Relaxed structures: Zn4SSeTe2

One point defect at a time was put into Zn4SSeTe2: Zn-on-S antisite; Te-on-S antisite; O interstitial. The perfect cell has 32 atoms. Its lattice was held, and the atoms relaxed.

A neutral Zn-on-S antisite in Zn4SSeTe2 (Cm), 32-atom cell, relaxed in PBE:
32
Lattice="-5.6236 -2.0841 -7.0757 -6.8905 6.2523 0.0137 8.1574 2.0841 -7.1031" pbc="T T T"
Zn 0.795 2.159 -13.458
Te 1.327 0.034 -11.941
Zn -2.991 2.119 -11.408
Zn -2.97 6.228 -11.358
Se -2.468 0.002 -10.166
Se 4.452 2.105 -10.175
Se -2.436 4.141 -10.125
Zn -0.039 -0.092 -9.623
Zn 0.038 4.003 -9.269
Zn 0.455 6.262 -8.586
S 0.615 1.863 -8.461
S -6.306 4.164 -8.452
Zn 2.954 2.051 -8.229
Zn -3.947 4.129 -8.167
Zn -3.93 0.07 -8.145
Te -3.2 6.239 -6.752
Te -3.132 2.103 -6.707
Te 3.756 4.091 -6.733
Te -10.043 4.244 -6.687
Zn -0.496 1.988 -6.39
Zn -7.374 4.181 -6.324
Zn -0.677 6.246 -6.156
Te 0.052 4.11 -4.877
Te -0.045 -0.002 -4.755
Te -6.956 2.101 -4.749
Zn -4.362 2.025 -4.37
Zn -4.354 6.295 -4.353
Se -3.699 4.174 -3.167
Zn -1.274 4.256 -2.554
Zn -1.238 0.176 -2.184
S -0.646 2.31 -1.364
Zn -4.68 4.175 -0.971

A neutral Te-on-S antisite in Zn4SSeTe2 (Cm), 32-atom cell, relaxed in PBE:
32
Lattice="-5.6236 -2.0841 -7.0757 -6.8905 6.2523 0.0137 8.1574 2.0841 -7.1031" pbc="T T T"
Zn 0.81 2.046 -13.468
Te 1.317 0.018 -11.856
Zn -3.007 2.061 -11.404
Zn -2.976 6.238 -11.381
Se 4.377 2.116 -10.151
Se -2.457 -0.002 -10.099
Se -2.505 4.131 -10.131
Zn -0.077 3.985 -9.694
Zn -0.026 -0.023 -9.561
S 0.602 2.038 -8.48
Te 0.608 6.253 -8.484
S -6.283 4.169 -8.447
Zn -3.931 0.002 -8.09
Zn 2.952 2.088 -8.105
Zn -3.936 4.164 -8.081
Te -3.146 2.087 -6.694
Te 3.805 4.123 -6.681
Te -9.991 4.206 -6.65
Te -3.194 6.254 -6.671
Zn -0.51 2.095 -6.406
Zn -7.37 4.194 -6.346
Zn -0.601 6.253 -6.175
Te 0.034 0.043 -4.858
Te -6.863 2.068 -4.872
Te 0.032 4.124 -4.803
Zn -4.29 2.107 -4.314
Zn -4.286 6.267 -4.276
Se -3.67 4.177 -3.052
Zn -1.356 0.188 -2.596
Zn -1.258 4.188 -2.485
S -0.652 2.129 -1.385
Zn -4.969 4.164 -0.959

A neutral O interstitial in Zn4SSeTe2 (Cm), 32-atom cell, relaxed in PBE:
33
Lattice="-5.6236 -2.0841 -7.0757 -6.8905 6.2523 0.0137 8.1574 2.0841 -7.1031" pbc="T T T"
Zn 0.801 2.243 -13.372
Te 1.313 0.047 -11.96
Zn -3.031 2.023 -11.358
Zn -3.008 6.209 -11.362
Se 4.382 2.05 -10.087
Se -2.474 4.134 -10.097
Se -2.387 0.007 -10.012
Zn 0.059 0.01 -9.633
Zn -0.029 4.207 -9.629
S 0.666 2.123 -8.598
S -6.236 4.134 -8.589
S 0.565 6.17 -8.348
Zn -3.936 4.168 -8.073
Zn -3.947 -0.018 -8.022
Zn 2.961 2.095 -8.033
Te -3.191 2.08 -6.658
Te -10.043 4.148 -6.65
Zn -0.577 1.928 -6.645
Te 3.78 4.164 -6.638
Zn -7.403 4.354 -6.569
Te -3.195 6.237 -6.62
Zn -0.542 6.201 -6.257
O -0.26 -0.008 -6.058
Te 0.016 4.026 -4.914
Te -6.835 2.344 -4.836
Te 0.271 0.436 -4.17
Zn -4.258 2.092 -4.24
Zn -4.067 6.162 -4.137
Se -3.65 4.084 -2.896
Zn -1.197 4.059 -2.529
Zn -1.431 -0.146 -2.279
S -0.664 2.056 -1.291
Zn -5.23 4.135 -0.927
